Tetragonal ZrCuAg2 from first principles

This crystal was derived from ZrRhAg2 (I4/mmm) by replacing Rh by Cu.

How was it computed?
Structure relaxed by r2SCAN in our DFT code. Relaxed separately: the hybrid HSE06 (our DFT code).

Computing times, on virtual CPUs of a shared AMD EPYC server
Method | k-points | One run
r2SCAN (our DFT code) | 10×10×10 | 34 s on 1 CPU
MS2 (GPAW) | 10×10×10 | not given
HSE06 (our DFT code) | 8×8×8 | 33 s on 4 CPUs
One run is the wall time to compute the 4-atom cell from scratch, at fixed geometry with those k-points, plus any analysis of its bands, orbitals and charges, which differs between methods.

The cell's proportions changed by 28% as it relaxed. The plasma energy is the unscreened one, from the bands' slopes on the Fermi surface, which was sampled on a fine grid of its own, and not on the k-mesh. It is not the plasmon's energy, which is shifted by transitions between bands. Among metals that have been measured, Drude fits to optical data mostly come within 10% of such values for simple and noble metals. They are up to about 40% lower for transition metals and their compounds, and lower still for strongly correlated ones. The mean over directions is a root mean square, and can be far from the value in any one direction: here the values in the basal plane and along c differ by a factor of up to 1.6. The product ρλ of resistivity and mean free path follows from the Fermi surface alone, which was sampled on a fine grid of its own, and not on the k-mesh. It assumes one mean free path λ for all electrons, and gives neither ρ nor λ by itself. The smaller it is, the less resistivity a thin film's or wire's surfaces add. As a guide to real films it is rough: among metals that have been measured, fits to resistivity against thickness match it for some, and are larger for most, at times tenfold. The mean over directions is a harmonic one, and can be far from the value in any one direction: here the values in the basal plane and along c differ by a factor of up to 2.3. HSE06 tends to make a metal's bands too wide and its moments too large, so a GGA is often nearer to measurement.

What does the calculation predict?
Method | Formation energy (eV/atom) | Volume per atom (Å³) | Drude plasma energy (mean over directions), in eV | Resistivity times mean free path, ρλ (mean over directions), in 10⁻¹⁶ Ω m²
r2SCAN | 0.057 | 17.13 | 4.24 | 13.4
HSE06 | 0.069 | 17.38 | n/a | n/a

It has no band gap in r2SCAN. It has none in HSE06 either.

What is known of its stability?
At 0 K, r2SCAN finds no imaginary vibration at the zone centre, though the machine-learned potential SevenNet-l3i5 finds it unstable, with imaginary vibration in a supercell of 32 atoms (down to 42i cm⁻¹). In r2SCAN it is unstable against its elements.

Where are the atoms?
{"space_group": "I4/mmm (No. 139)", "abc_angstrom": [4.177, 4.177, 7.853], "angles": [90, 90, 90], "sites": [["Zr", "2a", 0, 0, 0], ["Cu", "2b", 0, 0, 0.5], ["Ag", "4d", 0, 0.5, 0.25]]}